Monoclinic Cu2AgNbS3Te from first principles

This crystal was modelled from Cu3NbS3Te (R3m) by replacing 33.3% of the Cu by Ag in an ordered pattern.

Method
VASP relaxed the cell in HSE06, with PBE PAW potentials (S, Cu, Nb_sv, Ag, Te_GW), a 500 eV cutoff, Gaussian smearing of 0.02 eV, 25% exact exchange screened at 0.2 1/Å, and energies, forces and stresses corrected to twice the k-points along each axis by r2SCAN's change. A copy was also relaxed with r2SCAN (VASP) and the machine-learned potential PET-OMAD-S.

Computing times, on virtual CPUs of a shared AMD EPYC server
Method | k-points | One run
HSE06 (VASP) | 2×2×2 | not given
r2SCAN (VASP) | 5×5×5 | not given
LAK (VASP) | 5×5×5 | not given
HSEsol (VASP) | 3×3×3 | not given
PET-OMAD-S | n/a | under 1 s on 1 CPU
PBEsol+DMFT (w2dynamics) | 6×6×6 | 11 min on 8 CPUs
One run is the wall time to compute the 8-atom cell from scratch, at fixed geometry with those k-points, plus any analysis of its bands, orbitals and charges, which differs between methods. Semilocal runs correct the energies, forces and stresses of HSE06 (VASP) and HSEsol (VASP) for a coarse k-mesh, and a single run's time leaves them out. DMFT's k-points and times are for primitive cells, which can have fewer atoms, and one run covers its bands and all the iterations of its loop.

Spin-orbit coupling is left out of the properties listed below, though the crystal holds Te. The formation energy's elemental references include the S8 molecule. The HSE06 k-mesh is coarse, which can put its gap about 0.1 eV off.

Properties
Property | HSE06 | r2SCAN | PET-OMAD-S
Band gap (eV) | 2.17 | 1.44 | n/a
Formation energy (eV/atom) | −0.636 | −0.615 | −0.499
Volume per atom (Å³) | 24.66 | 23.94 | 22.89
Bulk modulus (GPa) | 31 | 36 | 37

In HSE06 the gap is indirect. Dynamical mean-field theory (PBEsol+DMFT in w2dynamics; U = 3 eV and J = 0.48 eV on Nb d; a static U of 3 eV on S p and 2 eV on Te p) describes the paramagnet at 600 K. Such results depend on U and J, and a gap is typically 0.6 eV off. The paramagnet is an insulator, whose states are 5% Nb d just below the gap and 54% just above. It has a gap of about 1.3 eV and no large unscreened d moment.

Stability
At 0 K, PBEsol in the program VASP finds no imaginary vibration at the zone centre. Its HSE06 energy of mixing from Cu3NbS3Te and Ag3NbS3Te in the R3m structure is −7 meV/atom.

Structure
The crystal is monoclinic (Cm). Its primitive cell in POSCAR format:
Cu2AgNbS3Te
1.0
0.0205 -3.141 4.7495
-4.406 -3.3689 -2.5438
4.1234 -3.141 -2.357
S Ag Cu Nb Te
3 1 2 1 1
Direct
0.931 0.3657 0.931
0.9287 0.9602 0.3935
0.3935 0.9602 0.9287
0.1703 0.6712 0.1703
0.1633 0.1656 0.6735
0.6735 0.1656 0.1633
0.1692 0.1702 0.1692
0.4548 0.4257 0.4548